Relaxed structures: Ca2LaRh

In Ca2LaRh, one Rh atom in 6 was replaced by Co or Ru. All runs used one cell of 24 atoms, in which the atoms and the lattice relaxed.

Ca2LaRh (Cmcm), relaxed in PBEsol (our DFT code):
{"group": "Cmcm", "cell": {"a": 3.918, "b": 12.715, "c": 9.689}, "sites": [["Ca", "8f", 0, 0.1488, 0.0709], ["La", "4c", 0, 0.4148, 0.25], ["Rh", "4c", 0, 0.2256, 0.75]]}

Ca2LaRh (Cmcm), relaxed in OFR2 (VASP):
{"group": "Cmcm", "cell": {"a": 3.931, "b": 12.861, "c": 9.761}, "sites": [["Ca", "8f", 0, 0.1487, 0.0715], ["La", "4c", 0, 0.4124, 0.25], ["Rh", "4c", 0, 0.226, 0.75]]}

Ca2LaRh (Cmcm), relaxed in HSE06 (our DFT code):
{"group": "Cmcm", "cell": {"a": 3.963, "b": 13.133, "c": 9.958}, "sites": [["Ca", "8f", 0, 0.1493, 0.0721], ["La", "4c", 0, 0.4093, 0.25], ["Rh", "4c", 0, 0.2257, 0.75]]}

Co substituting for Rh in Ca2LaRh (Cmcm), 1 in 6, relaxed in r2SCAN (our DFT code):
{"group": "Amm2", "cell": {"a": 9.902, "b": 11.782, "c": 13.083}, "sites": [["Ca", "4c", 0.176, 0, 0.4822], ["Ca", "4c", 0.3228, 0, 0.1842], ["Ca", "8f", 0.1783, 0.1675, 0.9819], ["Ca", "8f", 0.3238, 0.1654, 0.6848], ["Co", "2b", 0.5, 0, 0.5455], ["La", "2a", 0, 0, 0.7444], ["La", "2b", 0.5, 0, 0.9271], ["La", "4d", 0, 0.1663, 0.2421], ["La", "4e", 0.5, 0.1582, 0.4273], ["Rh", "2a", 0, 0, 0.1054], ["Rh", "4d", 0, 0.167, 0.6073], ["Rh", "4e", 0.5, 0.1669, 0.0623]]}

Co substituting for Rh in Ca2LaRh (Cmcm), 1 in 6, relaxed in PBEsol (our DFT code):
{"group": "Amm2", "cell": {"a": 9.708, "b": 11.663, "c": 12.724}, "sites": [["Ca", "4c", 0.1778, 0, 0.4817], ["Ca", "4c", 0.3212, 0, 0.1846], ["Ca", "8f", 0.1799, 0.1674, 0.9817], ["Ca", "8f", 0.3223, 0.1653, 0.6849], ["Co", "2b", 0.5, 0, 0.5469], ["La", "2a", 0, 0, 0.749], ["La", "2b", 0.5, 0, 0.9217], ["La", "4d", 0, 0.1664, 0.2473], ["La", "4e", 0.5, 0.1591, 0.4221], ["Rh", "2a", 0, 0, 0.1061], ["Rh", "4d", 0, 0.1669, 0.6076], ["Rh", "4e", 0.5, 0.1673, 0.0615]]}

Co substituting for Rh in Ca2LaRh (Cmcm), 1 in 6, relaxed in OFR2 (VASP):
{"group": "Amm2", "cell": {"a": 9.782, "b": 11.705, "c": 12.866}, "sites": [["Ca", "4c", 0.1772, 0, 0.4816], ["Ca", "4c", 0.3217, 0, 0.1848], ["Ca", "8f", 0.1793, 0.1674, 0.9815], ["Ca", "8f", 0.3228, 0.1652, 0.6852], ["Co", "2b", 0.5, 0, 0.5468], ["La", "2a", 0, 0, 0.7464], ["La", "2b", 0.5, 0, 0.9246], ["La", "4d", 0, 0.1664, 0.2447], ["La", "4e", 0.5, 0.1594, 0.4244], ["Rh", "2a", 0, 0, 0.1056], ["Rh", "4d", 0, 0.1669, 0.607], ["Rh", "4e", 0.5, 0.1675, 0.0624]]}

Co substituting for Rh in Ca2LaRh (Cmcm), 1 in 6, relaxed in HSE06 (our DFT code):
{"group": "Amm2", "cell": {"a": 9.983, "b": 11.801, "c": 13.132}, "sites": [["Ca", "4c", 0.1763, 0, 0.4826], ["Ca", "4c", 0.3223, 0, 0.1842], ["Ca", "8f", 0.1787, 0.1675, 0.9822], ["Ca", "8f", 0.3233, 0.1655, 0.6845], ["Co", "2b", 0.5, 0, 0.544], ["La", "2a", 0, 0, 0.7441], ["La", "2b", 0.5, 0, 0.9275], ["La", "4d", 0, 0.1663, 0.2418], ["La", "4e", 0.5, 0.1577, 0.4277], ["Rh", "2a", 0, 0, 0.1059], ["Rh", "4d", 0, 0.1669, 0.6076], ["Rh", "4e", 0.5, 0.1661, 0.0621]]}

Ru substituting for Rh in Ca2LaRh (Cmcm), 1 in 6, relaxed in r2SCAN (our DFT code):
{"group": "Amm2", "cell": {"a": 9.89, "b": 11.874, "c": 13.06}, "sites": [["Ca", "4c", 0.1767, 0, 0.4832], ["Ca", "4c", 0.3221, 0, 0.1834], ["Ca", "8f", 0.1778, 0.1671, 0.9822], ["Ca", "8f", 0.3238, 0.1671, 0.6847], ["La", "2a", 0, 0, 0.7437], ["La", "2b", 0.5, 0, 0.926], ["La", "4d", 0, 0.1663, 0.2427], ["La", "4e", 0.5, 0.1609, 0.4251], ["Rh", "2a", 0, 0, 0.1061], ["Rh", "4d", 0, 0.1672, 0.608], ["Rh", "4e", 0.5, 0.1625, 0.0619], ["Ru", "2b", 0.5, 0, 0.5481]]}

Ru substituting for Rh in Ca2LaRh (Cmcm), 1 in 6, relaxed in PBEsol (our DFT code):
{"group": "Amm2", "cell": {"a": 9.699, "b": 11.75, "c": 12.708}, "sites": [["Ca", "4c", 0.1785, 0, 0.4829], ["Ca", "4c", 0.3205, 0, 0.1838], ["Ca", "8f", 0.1793, 0.1671, 0.9822], ["Ca", "8f", 0.3223, 0.1668, 0.6847], ["La", "2a", 0, 0, 0.7487], ["La", "2b", 0.5, 0, 0.9204], ["La", "4d", 0, 0.1664, 0.2479], ["La", "4e", 0.5, 0.1618, 0.4199], ["Rh", "2a", 0, 0, 0.1068], ["Rh", "4d", 0, 0.1671, 0.6083], ["Rh", "4e", 0.5, 0.1633, 0.0612], ["Ru", "2b", 0.5, 0, 0.5487]]}

Ru substituting for Rh in Ca2LaRh (Cmcm), 1 in 6, relaxed in OFR2 (VASP):
{"group": "Amm2", "cell": {"a": 9.77, "b": 11.795, "c": 12.849}, "sites": [["Ca", "4c", 0.178, 0, 0.4827], ["Ca", "4c", 0.321, 0, 0.1839], ["Ca", "8f", 0.1787, 0.167, 0.9819], ["Ca", "8f", 0.3228, 0.1669, 0.6848], ["La", "2a", 0, 0, 0.7461], ["La", "2b", 0.5, 0, 0.923], ["La", "4d", 0, 0.1664, 0.2453], ["La", "4e", 0.5, 0.1618, 0.4225], ["Rh", "2a", 0, 0, 0.1063], ["Rh", "4d", 0, 0.1671, 0.6077], ["Rh", "4e", 0.5, 0.1633, 0.0617], ["Ru", "2b", 0.5, 0, 0.5497]]}

Ru substituting for Rh in Ca2LaRh (Cmcm), 1 in 6, relaxed in HSE06 (our DFT code):
{"group": "Amm2", "cell": {"a": 9.972, "b": 11.89, "c": 13.1}, "sites": [["Ca", "4c", 0.1772, 0, 0.4835], ["Ca", "4c", 0.3216, 0, 0.1833], ["Ca", "8f", 0.1782, 0.1671, 0.9824], ["Ca", "8f", 0.3235, 0.1671, 0.6845], ["La", "2a", 0, 0, 0.7434], ["La", "2b", 0.5, 0, 0.9264], ["La", "4d", 0, 0.1664, 0.2427], ["La", "4e", 0.5, 0.1601, 0.4253], ["Rh", "2a", 0, 0, 0.1066], ["Rh", "4d", 0, 0.1673, 0.6082], ["Rh", "4e", 0.5, 0.1619, 0.0616], ["Ru", "2b", 0.5, 0, 0.5468]]}
